Relaxed structures: BaAg2SnS4

In BaAg2SnS4, one Sn atom in 4 was replaced by Fe, Sb or Bi. All runs used one cell of 32 atoms, in which the atoms and the lattice relaxed.

Fe substituting for Sn in BaAg2SnS4 (I222), 1 in 4, spin-polarized, relaxed in r2SCAN (VASP):
{"group": "F222", "cell": {"a": 13.597, "b": 14.317, "c": 16.198}, "sites": [["Ag", "16k", 0.0038, 0.2454, 0.8459], ["Ag", "16k", 0.2437, 0.0009, 0.0905], ["Ba", "8g", 0, 0, 0.2443], ["Ba", "8h", 0.25, 0.25, 0.5026], ["Fe", "4a", 0, 0, 0], ["S", "16k", 0.0959, 0.0952, 0.92], ["S", "16k", 0.1035, 0.0952, 0.4136], ["S", "16k", 0.148, 0.152, 0.665], ["S", "16k", 0.1484, 0.1539, 0.1634], ["Sn", "4b", 0, 0, 0.5], ["Sn", "4c", 0.25, 0.25, 0.25], ["Sn", "4d", 0.25, 0.25, 0.75]]}

Fe substituting for Sn in BaAg2SnS4 (I222), 1 in 4, spin-polarized, relaxed in PBEsol (VASP):
{"group": "F222", "cell": {"a": 13.419, "b": 14.046, "c": 15.909}, "sites": [["Ag", "16k", 0.0041, 0.2463, 0.8465], ["Ag", "16k", 0.2428, 0.0006, 0.0913], ["Ba", "8g", 0, 0, 0.2434], ["Ba", "8h", 0.25, 0.25, 0.5027], ["Fe", "4a", 0, 0, 0], ["S", "16k", 0.0952, 0.0971, 0.9202], ["S", "16k", 0.1046, 0.0969, 0.4113], ["S", "16k", 0.1472, 0.1522, 0.1611], ["S", "16k", 0.1476, 0.1492, 0.6631], ["Sn", "4b", 0, 0, 0.5], ["Sn", "4c", 0.25, 0.25, 0.25], ["Sn", "4d", 0.25, 0.25, 0.75]]}

Sb substituting for Sn in BaAg2SnS4 (I222), 1 in 4, relaxed in r2SCAN (VASP):
{"group": "F222", "cell": {"a": 13.704, "b": 14.515, "c": 16.417}, "sites": [["Ag", "16k", 0.0001, 0.2496, 0.8418], ["Ag", "16k", 0.2485, 0.0018, 0.594], ["Ba", "8g", 0, 0, 0.2507], ["Ba", "8h", 0.25, 0.25, 0.5005], ["S", "16k", 0.1018, 0.0954, 0.4154], ["S", "16k", 0.1046, 0.0979, 0.9102], ["S", "16k", 0.1479, 0.1548, 0.6652], ["S", "16k", 0.1484, 0.1547, 0.1651], ["Sb", "4a", 0, 0, 0], ["Sn", "4b", 0, 0, 0.5], ["Sn", "4c", 0.25, 0.25, 0.25], ["Sn", "4d", 0.25, 0.25, 0.75]]}

Sb substituting for Sn in BaAg2SnS4 (I222), 1 in 4, relaxed in PBEsol (VASP):
{"group": "F222", "cell": {"a": 13.518, "b": 14.215, "c": 16.185}, "sites": [["Ag", "16k", 0, 0.25, 0.342], ["Ag", "16k", 0.2493, 0.0015, 0.5938], ["Ba", "8g", 0, 0, 0.2506], ["Ba", "8h", 0.25, 0.25, 0.5009], ["S", "16k", 0.1029, 0.0977, 0.4138], ["S", "16k", 0.1052, 0.1009, 0.9078], ["S", "16k", 0.1471, 0.1523, 0.6635], ["S", "16k", 0.1476, 0.1524, 0.1633], ["Sb", "4a", 0, 0, 0], ["Sn", "4b", 0, 0, 0.5], ["Sn", "4c", 0.25, 0.25, 0.25], ["Sn", "4d", 0.25, 0.25, 0.75]]}

Bi substituting for Sn in BaAg2SnS4 (I222), 1 in 4, relaxed in r2SCAN (VASP):
{"group": "F222", "cell": {"a": 13.727, "b": 14.501, "c": 16.387}, "sites": [["Ag", "16k", 0.0005, 0.2477, 0.8406], ["Ag", "16k", 0.2479, 0.0019, 0.593], ["Ba", "8g", 0, 0, 0.2496], ["Ba", "8h", 0.25, 0.25, 0.504], ["Bi", "4a", 0, 0, 0], ["S", "16k", 0.1019, 0.0957, 0.4152], ["S", "16k", 0.1109, 0.1032, 0.9026], ["S", "16k", 0.1458, 0.1544, 0.6661], ["S", "16k", 0.1488, 0.1547, 0.164], ["Sn", "4b", 0, 0, 0.5], ["Sn", "4c", 0.25, 0.25, 0.25], ["Sn", "4d", 0.25, 0.25, 0.75]]}

Bi substituting for Sn in BaAg2SnS4 (I222), 1 in 4, relaxed in PBEsol (VASP):
{"group": "F222", "cell": {"a": 13.544, "b": 14.213, "c": 16.133}, "sites": [["Ag", "16k", 0.0005, 0.2493, 0.1589], ["Ag", "16k", 0.2489, 0.001, 0.5931], ["Ba", "8g", 0, 0, 0.2496], ["Ba", "8h", 0.25, 0.25, 0.5043], ["Bi", "4a", 0, 0, 0], ["S", "16k", 0.1029, 0.0981, 0.4135], ["S", "16k", 0.111, 0.1055, 0.9005], ["S", "16k", 0.1451, 0.1518, 0.6642], ["S", "16k", 0.148, 0.1525, 0.1621], ["Sn", "4b", 0, 0, 0.5], ["Sn", "4c", 0.25, 0.25, 0.25], ["Sn", "4d", 0.25, 0.25, 0.75]]}
